Crystal record: Ti2Nb2C3N (Cmmm)

The starting structure is that of TiC (Fm-3m), with 1/2 of the Ti replaced by Nb and 1/4 of the C replaced by N in one ordered arrangement.

How was it computed?
The geometry is from r2SCAN (our DFT code, 500 eV cutoff) under symmetry constraints. Values from PBEsol (our DFT code), the machine-learned potential PET-MAD-S 1.6 and the hybrid HSE12s (our DFT code) follow a separate relaxation.

Computing times, on virtual CPUs of a shared AMD EPYC server
Method | k-points | One run
r2SCAN (our DFT code) | 7×7×11 | 48 s on 1 CPU
r2SCAN (VASP) | 7×7×11 | not given
PBEsol (our DFT code) | 7×7×11 | 33 s on 1 CPU
r2SCAN (our DFT code, second run) | 7×7×11 | 30 s on 1 CPU
HSE12s (our DFT code) | 6×6×9 | 83 s on 2 CPUs
HSE06 (our DFT code) | 6×6×9 | 81 s on 2 CPUs
PET-MAD-S 1.6 | n/a | under 1 s on 1 CPU
One run is the wall time to compute the 8-atom cell from scratch, at fixed geometry with those k-points, plus any analysis of its bands, orbitals and charges, which differs between methods.

The formation energy's elemental references include diamond-cubic C. HSE12s tends to make a metal's bands too wide and its moments too large, so a GGA is often nearer to measurement. HSE12s is a refit of the screened hybrid HSE06, with more exact exchange of half the range. The density of states is a broadened average over interpolated bands, and can be 20% or more from the value at the Fermi level itself.

Where are the atoms?
The crystal is orthorhombic, Cmmm (No. 65), with a = 6.226 Å, b = 8.773 Å, c = 3.102 Å. Its sites are C 4e (1/4, 1/4, 0), 2c (0, 1/2, 1/2); N 2d (0, 0, 1/2); Ti 4j (0, 0.248, 1/2); Nb 4g (0.259, 0, 0).

What is known of its stability?
At 0 K, PBEsol finds an imaginary vibration in a supercell of 128 atoms, which may only come from too few k-points.

What does the calculation predict?
Property | r2SCAN | PBEsol | PET-MAD-S 1.6 | HSE12s
Formation energy (eV/atom) | −1.071 | −1.002 | −1.074 | n/a
Volume per atom (Å³) | 10.59 | 10.36 | 10.69 | 10.33
Bulk modulus (GPa) | n/a | 299 | 245 | n/a
Density of states at E_F (states/eV per atom) | 0.32 | 0.33 | n/a | 0.26
Shear modulus (GPa) | n/a | 205 | 165 | n/a
Debye temperature from elasticity (K) | n/a | 840 | 756 | n/a
Highest phonon at Γ (cm⁻¹) | n/a | 730 | 702 | n/a

It has no band gap in r2SCAN, and the states at the Fermi level are mainly Nb d and Ti d. It has none in HSE12s or HSE06 either.